Relaxed structures: Ge3Bi11SeTe21

A second Se atom was put on Bi sites at different distances from the first, in Se-doped GeBi4Te7. All runs used one cell of 36 atoms, in which the atoms and the lattice relaxed.

Ge3Bi11SeTe21 (P31m), spin-polarized, relaxed in r2SCAN+rVV10:
{"group": "P31m", "cell": {"a": 7.548, "c": 24.108}, "sites": [["Bi", "1a", 0, 0, 0.844], ["Bi", "2b", "1/3", "2/3", 0.5774], ["Bi", "2b", "1/3", "2/3", 0.8442], ["Bi", "3c", 0, 0.6608, 0.4166], ["Bi", "3c", 0, 0.6661, 0.153], ["Ge", "3c", 0, 0.3328, 0.9986], ["Se", "1a", 0, 0, 0.6198], ["Te", "1a", 0, 0, 0.066], ["Te", "1a", 0, 0, 0.3456], ["Te", "2b", "1/3", "2/3", 0.0661], ["Te", "2b", "1/3", "2/3", 0.3441], ["Te", "3c", 0, 0.3268, 0.5014], ["Te", "3c", 0, 0.3333, 0.2248], ["Te", "3c", 0, 0.334, 0.7719], ["Te", "3c", 0, 0.659, 0.6573], ["Te", "3c", 0, 0.667, 0.9301]]}

Ge3Bi11SeTe21 (P31m), spin-polarized, relaxed in rVV10:
{"group": "P31m", "cell": {"a": 7.73, "c": 23.899}, "sites": [["Bi", "1a", 0, 0, 0.84], ["Bi", "2b", "1/3", "2/3", 0.581], ["Bi", "2b", "1/3", "2/3", 0.8405], ["Bi", "3c", 0, 0.6602, 0.416], ["Bi", "3c", 0, 0.6658, 0.1573], ["Ge", "3c", 0, 0.3324, 0.999], ["Se", "1a", 0, 0, 0.6133], ["Te", "1a", 0, 0, 0.0679], ["Te", "1a", 0, 0, 0.3432], ["Te", "2b", "1/3", "2/3", 0.0681], ["Te", "2b", "1/3", "2/3", 0.3416], ["Te", "3c", 0, 0.3271, 0.502], ["Te", "3c", 0, 0.3329, 0.2305], ["Te", "3c", 0, 0.3373, 0.766], ["Te", "3c", 0, 0.6637, 0.6597], ["Te", "3c", 0, 0.6684, 0.9273]]}

Ge3Bi10Se2Te21 (P3), close pair, relaxed in r2SCAN+rVV10:
{"group": "P3", "cell": {"a": 7.516, "c": 24.108}, "sites": [["Bi", "1a", 0, 0, 0.8421], ["Bi", "1b", "1/3", "2/3", 0.577], ["Bi", "1b", "1/3", "2/3", 0.8443], ["Bi", "1c", "2/3", "1/3", 0.8436], ["Bi", "3d", 0.0006, 0.667, 0.1536], ["Bi", "3d", 0.0066, 0.6702, 0.4189], ["Ge", "3d", 0.3329, 0.0006, 0.9985], ["Se", "1a", 0, 0, 0.5724], ["Se", "1c", "2/3", "1/3", 0.6317], ["Te", "1a", 0, 0, 0.0663], ["Te", "1a", 0, 0, 0.3466], ["Te", "1b", "1/3", "2/3", 0.0664], ["Te", "1b", "1/3", "2/3", 0.345], ["Te", "1c", "2/3", "1/3", 0.0666], ["Te", "1c", "2/3", "1/3", 0.3473], ["Te", "3d", 0.0008, 0.3405, 0.771], ["Te", "3d", 0.0071, 0.7131, 0.6493], ["Te", "3d", 0.3305, 0.3305, 0.93], ["Te", "3d", 0.3335, 0.0004, 0.2258], ["Te", "3d", 0.3349, 0.009, 0.5032]]}

Ge3Bi10Se2Te21 (P3), close pair, relaxed in rVV10:
{"group": "P3", "cell": {"a": 7.703, "c": 23.902}, "sites": [["Bi", "1a", 0, 0, 0.8391], ["Bi", "1b", "1/3", "2/3", 0.5788], ["Bi", "1b", "1/3", "2/3", 0.8405], ["Bi", "1c", "2/3", "1/3", 0.8393], ["Bi", "3d", 0.0008, 0.6666, 0.1577], ["Bi", "3d", 0.0072, 0.6711, 0.4177], ["Ge", "3d", 0.3317, 0.0005, 0.9988], ["Se", "1a", 0, 0, 0.5761], ["Se", "1c", "2/3", "1/3", 0.6283], ["Te", "1a", 0, 0, 0.0682], ["Te", "1a", 0, 0, 0.3429], ["Te", "1b", "1/3", "2/3", 0.0685], ["Te", "1b", "1/3", "2/3", 0.3421], ["Te", "1c", "2/3", "1/3", 0.0686], ["Te", "1c", "2/3", "1/3", 0.3447], ["Te", "3d", 0.0022, 0.342, 0.7654], ["Te", "3d", 0.0059, 0.7021, 0.6527], ["Te", "3d", 0.3299, 0.3295, 0.9274], ["Te", "3d", 0.3336, 0.0006, 0.2314], ["Te", "3d", 0.3341, 0.0083, 0.5031]]}

Ge3Bi10Se2Te21 (Cm), middle pair, relaxed in r2SCAN+rVV10:
{"group": "Cm", "cell": {"a": 7.527, "b": 13.009, "c": 24.178, "beta": 90.24}, "sites": [["Bi", "2a", 0.1694, 0.5, 0.156], ["Bi", "2a", 0.499, 0.5, 0.8461], ["Bi", "4b", 0.169, 0.1711, 0.4171], ["Bi", "4b", 0.1699, 0.1671, 0.1541], ["Bi", "4b", 0.4947, 0.17, 0.5734], ["Bi", "4b", 0.4979, 0.167, 0.8452], ["Ge", "2a", 0.3349, 0, 0.0001], ["Ge", "4b", 0.333, 0.334, 0.0002], ["Se", "2a", 0.161, 0.5, 0.4095], ["Se", "2a", 0.4967, 0.5, 0.635], ["Te", "2a", 0.1334, 0.5, 0.6508], ["Te", "2a", 0.1654, 0.5, 0.9327], ["Te", "2a", 0.3276, 0, 0.7737], ["Te", "2a", 0.3303, 0, 0.2267], ["Te", "2a", 0.3449, 0, 0.4901], ["Te", "2a", 0.4727, 0.5, 0.347], ["Te", "2a", 0.4992, 0.5, 0.0687], ["Te", "4b", 0.0038, 0.335, 0.0686], ["Te", "4b", 0.0111, 0.3457, 0.3442], ["Te", "4b", 0.1678, 0.1675, 0.9324], ["Te", "4b", 0.179, 0.1808, 0.6526], ["Te", "4b", 0.3321, 0.3446, 0.4931], ["Te", "4b", 0.3325, 0.335, 0.7736], ["Te", "4b", 0.3419, 0.3298, 0.2273]]}

Ge3Bi10Se2Te21 (Cm), middle pair, relaxed in rVV10:
{"group": "Cm", "cell": {"a": 7.71, "b": 13.332, "c": 23.963, "beta": 90.26}, "sites": [["Bi", "2a", 0.1669, 0.5, 0.1594], ["Bi", "2a", 0.4982, 0.5, 0.8418], ["Bi", "4b", 0.1684, 0.1673, 0.1586], ["Bi", "4b", 0.1692, 0.1716, 0.4157], ["Bi", "4b", 0.496, 0.1701, 0.575], ["Bi", "4b", 0.4965, 0.1672, 0.8416], ["Ge", "2a", 0.3326, 0, 0.0003], ["Ge", "4b", 0.33, 0.3347, 0.0003], ["Se", "2a", 0.1592, 0.5, 0.4072], ["Se", "2a", 0.4976, 0.5, 0.6316], ["Te", "2a", 0.1415, 0.5, 0.6541], ["Te", "2a", 0.1665, 0.5, 0.9307], ["Te", "2a", 0.3292, 0, 0.7684], ["Te", "2a", 0.3293, 0, 0.2324], ["Te", "2a", 0.348, 0, 0.4901], ["Te", "2a", 0.4797, 0.5, 0.3447], ["Te", "2a", 0.4993, 0.5, 0.0712], ["Te", "4b", 0.0048, 0.3354, 0.0712], ["Te", "4b", 0.0073, 0.3414, 0.3404], ["Te", "4b", 0.1685, 0.1675, 0.9303], ["Te", "4b", 0.1773, 0.1779, 0.6551], ["Te", "4b", 0.3318, 0.3344, 0.7683], ["Te", "4b", 0.3336, 0.3446, 0.4941], ["Te", "4b", 0.3425, 0.3292, 0.2335]]}

Ge3Bi10Se2Te21 (P3), far pair, relaxed in r2SCAN+rVV10:
{"group": "P3", "cell": {"a": 7.557, "c": 23.864}, "sites": [["Bi", "1a", 0, 0, 0.5842], ["Bi", "1b", "1/3", "2/3", 0.5841], ["Bi", "1b", "1/3", "2/3", 0.8515], ["Bi", "1c", "2/3", "1/3", 0.8491], ["Bi", "3d", 0.0008, 0.6785, 0.1535], ["Bi", "3d", 0.0053, 0.672, 0.4197], ["Ge", "3d", 0.3635, 0.0019, 0.9966], ["Se", "1a", 0, 0, 0.7907], ["Se", "1c", "2/3", "1/3", 0.6067], ["Te", "1a", 0, 0, 0.0695], ["Te", "1a", 0, 0, 0.3471], ["Te", "1b", "1/3", "2/3", 0.066], ["Te", "1b", "1/3", "2/3", 0.3468], ["Te", "1c", "2/3", "1/3", 0.0662], ["Te", "1c", "2/3", "1/3", 0.3478], ["Te", "3d", 0.0001, 0.3334, 0.2266], ["Te", "3d", 0.0118, 0.361, 0.7695], ["Te", "3d", 0.3296, 0.3249, 0.9295], ["Te", "3d", 0.3406, 0.0055, 0.5069], ["Te", "3d", 0.342, 0.3287, 0.6613]]}

Ge3Bi10Se2Te21 (P3), far pair, relaxed in rVV10:
{"group": "P3", "cell": {"a": 7.756, "c": 23.567}, "sites": [["Bi", "1a", 0, 0, 0.5891], ["Bi", "1b", "1/3", "2/3", 0.5872], ["Bi", "1b", "1/3", "2/3", 0.8451], ["Bi", "1c", "2/3", "1/3", 0.8448], ["Bi", "3d", 0.0008, 0.678, 0.1566], ["Bi", "3d", 0.0058, 0.6717, 0.4187], ["Ge", "3d", 0.362, 0.0019, 0.9957], ["Se", "1a", 0, 0, 0.8042], ["Se", "1c", "2/3", "1/3", 0.6015], ["Te", "1a", 0, 0, 0.0705], ["Te", "1a", 0, 0, 0.3447], ["Te", "1b", "1/3", "2/3", 0.0671], ["Te", "1b", "1/3", "2/3", 0.3439], ["Te", "1c", "2/3", "1/3", 0.0675], ["Te", "1c", "2/3", "1/3", 0.3451], ["Te", "3d", 0.0135, 0.3463, 0.7633], ["Te", "3d", 0.3329, 0.3282, 0.9257], ["Te", "3d", 0.3345, 0.0003, 0.2313], ["Te", "3d", 0.3384, 0.0067, 0.5075], ["Te", "3d", 0.345, 0.3369, 0.6644]]}
